Monoclinic KMn4O8 from first principles

The starting structure is Materials Project mp-1003312.

Method
VASP relaxed the atoms and the lattice in PBE+U, with PBE PAW potentials (O, K_sv, Mn_pv), a 520 eV cutoff, Gaussian smearing of 0.05 eV, U = 3.9 eV on Mn d and 5×5×4 k-points along the computed cell's own vectors. r2SCAN was run once at that geometry, with no U, from the same starting spins. The spins are collinear and spin–orbit coupling is left out, so no moment has an orbital part. An atom's moment is the part within a sphere round it, so the atoms' moments needn't add up to the cell's. In a test, such moments on V to Ni lay typically 0.2 to 0.4 μB from measured ordered moments. In a test, a search of spin orders like the one below ended with antiparallel spins for three in four known antiferromagnets, and with parallel ones for seven in eight ferromagnets.

Computing times, on virtual CPUs of a shared server
Method | k-points | Work | Runs | Total CPU time
PBE+U (VASP) | 5×5×4 | 1 cell of 13 atoms, relaxed | 6 | 70 min
r2SCAN (VASP) | 5×5×4 | 1 cell of 13 atoms, fixed geometry | 1 | 36 min
A total includes any relaxation, mostly from another method's geometry, and further runs for band edges, spin states, other properties or references, whose cells and meshes can differ.

The PBE+U formation energy is against the pure elements, each relaxed by the same method but with no U on Mn. It includes the fitted corrections of Wang et al. (2021) that the Materials Project uses: −0.687 eV for each O and −1.668 eV for each Mn. In a test on known compounds, such values lay typically 0.05 eV per atom from measured enthalpies, and over 0.18 in one case of ten. It doesn't show whether the crystal is stable against other compounds.

Results
Net spin moment of the 13-atom cell: PBE+U gives 13.00 μB, r2SCAN gives 12.99 μB
Formation energy: PBE+U gives −1.945 eV/atom
Volume: PBE+U gives 15.29 Å³ per atom

In PBE+U the state given has parallel spins, and a gap at the computed k-points. Its spins started with sizes of 5 μB on Mn. The crystal was first relaxed from a start with parallel spins, and two other patterns of signs were then tried at that geometry. The first state is the one given. The nearest other had antiparallel spins that don't cancel, with a net moment of 1.00 μB for this cell, and lay 25 meV per atom of Mn above it. An order that wasn't tried may lie lower. The relaxation kept the symmetry of the atoms and their starting spins. Any distortions of under 0.02 Å were then averaged out.

Structure
The crystal is monoclinic (C2/m). Its 13-atom cell in fractional coordinates:
a, b, c = 5.934, 5.934, 7.424 Å; α, β, γ = 113.39°, 113.39°, 58.68°
O 0.2138 0.2138 0.6491
O 0.7354 0.7354 0.6571
O 0.2088 0.7146 0.6452
O 0.7146 0.2088 0.6452
O 0.7912 0.2854 0.3548
O 0.2854 0.7912 0.3548
O 0.7862 0.7862 0.3509
O 0.2646 0.2646 0.3429
K 0 0 0
Mn 0.5 0 0.5
Mn 0 0.5 0.5
Mn 0 0 0.5
Mn 0.5 0.5 0.5

Spin moments in μB, in the same order of atoms:
PBE+U: −0.15 0.00 −0.11 −0.11 −0.11 −0.11 −0.15 0.00 0.00 3.22 3.22 3.27 3.87
r2SCAN: −0.06 0.09 −0.03 −0.03 −0.03 −0.03 −0.06 0.09 0.00 2.99 2.99 3.04 3.74